YPt4B (P6/mmm)

YPt4B was derived from YNi4B (P6/mmm) by replacing Ni by Pt.

We optimised the atoms and lattice with plane-wave PBEsol in GPAW, keeping the symmetry. For comparison we relaxed it with the machine-learned potential PET-OMat-S.

Computing times, on virtual CPUs of a shared Intel Xeon server
Method | k-points | One run
PBEsol (GPAW) | 8×8×5 | 1.8 min on 8 CPUs
LAK (VASP) | 8×8×5 | not given
PET-OMat-S | n/a | under 1 s on 1 CPU
One run is the wall time to compute the 12-atom cell from scratch, at fixed geometry with those k-points, plus any analysis of its bands, orbitals and charges, which differs between methods.

The density of states is a broadened average over interpolated bands, and can be 20% or more from the value at the Fermi level itself.

Hexagonal, P6/mmm (No. 191), with a = 5.370 Å, c = 7.615 Å
B 2d (1/3, 2/3, 1/2)
Pt 2c (1/3, 2/3, 0), 6i (0, 1/2, 0.299)
Y 1b (0, 0, 1/2), 1a (0, 0, 0)

Method | Formation energy (eV/atom) | Volume per atom (Å³) | Bulk modulus (GPa) | Density of states within 0.4 eV of E_F (states/eV per atom)
PBEsol | −0.776 | 15.85 | n/a | 0.37
PET-OMat-S | −0.793 | 16.38 | 182 | n/a

It has no band gap in PBEsol, and the states at the Fermi level are mainly Pt d.

At 0 K, PET-OMat-S finds a vibration that is very soft or unstable.